Relaxed structures: TiTaGeSi3

Films of TiTaGeSi3 with (100) faces were cut to different thicknesses. Each has the bulk's composition, and bare surfaces. Indices refer to the conventional cell of the ordered crystal (C2). The in-plane lattice was held at the bulk's, and all atoms relaxed.

TiTaGeSi3 (C2), relaxed in PBE (Quantum ESPRESSO):
{"group": "C2", "cell": {"a": 4.873, "b": 8.431, "c": 4.973, "beta": 119.12}, "sites": [["Ge", "2a", 0, 0.1624, 0], ["Si", "2a", 0, 0.8391, 0], ["Si", "2b", 0, 0.5939, 0.5], ["Si", "2b", 0, 0.903, 0.5], ["Ta", "2a", 0, 0.4994, 0], ["Ti", "2b", 0, 0.2522, 0.5]]}

The (100) surface of TiTaGeSi3 (C2), 4.3 Å film, relaxed in PBE (Quantum ESPRESSO):
12
Lattice="8.4309 0 0 0 4.9733 0 0 0 15.1281" pbc="T T F"
Si 4.584 4.556 6.241
Ge 2.577 1.186 6.262
Si 6.068 1.568 6.274
Si 7.861 3.563 6.615
Ti 2.014 3.669 6.765
Ta 0.081 1.052 7.147
Ta 4.296 2.524 7.981
Ti 6.229 4.88 8.363
Si 3.646 0.013 8.514
Si 1.853 2.008 8.854
Ge 6.793 2.389 8.866
Si 0.369 3.994 8.887

The (100) surface of TiTaGeSi3 (C2), 6.4 Å film, relaxed in PBE (Quantum ESPRESSO):
18
Lattice="8.4309 0 0 0 4.9733 0 0 0 17.2561" pbc="T T F"
Ge 2.767 1.188 6.318
Si 7.839 3.72 6.395
Si 5.772 1.408 6.522
Ta 0.029 1.2 6.597
Ti 2.053 3.658 6.565
Si 4.749 4.003 6.601
Si 1.397 2.384 8.628
Ta 4.234 2.384 8.628
Ge 7.092 2.384 8.628
Si 0.76 4.871 8.628
Si 3.351 4.871 8.628
Ti 6.304 4.871 8.628
Si 4.749 0.765 10.655
Ti 2.053 1.11 10.691
Si 5.772 3.359 10.734
Ta 0.029 3.568 10.66
Si 7.839 1.048 10.861
Ge 2.767 3.58 10.938

The (100) surface of TiTaGeSi3 (C2), 8.5 Å film, relaxed in PBE (Quantum ESPRESSO):
24
Lattice="8.4309 0 0 0 4.9733 0 0 0 19.3842" pbc="T T F"
Ge 2.701 1.18 6.348
Si 5.847 1.408 6.375
Si 7.901 3.691 6.457
Si 4.655 4.24 6.52
Ta 0.047 1.168 6.677
Ti 2.065 3.65 6.665
Ta 4.243 2.401 8.425
Ti 6.307 4.887 8.532
Ge 7.075 2.429 8.585
Si 1.38 2.266 8.69
Si 0.776 4.757 8.725
Si 3.373 4.899 8.655
Si 7.588 1.06 10.73
Si 4.992 1.203 10.659
Si 5.595 3.693 10.695
Ge 2.86 3.531 10.799
Ti 2.092 1.073 10.852
Ta 0.027 3.559 10.959
Ti 6.28 2.309 12.719
Ta 4.262 4.791 12.707
Si 0.44 1.72 12.864
Si 3.686 2.269 12.927
Si 1.631 4.551 13.009
Ge 6.917 4.78 13.036
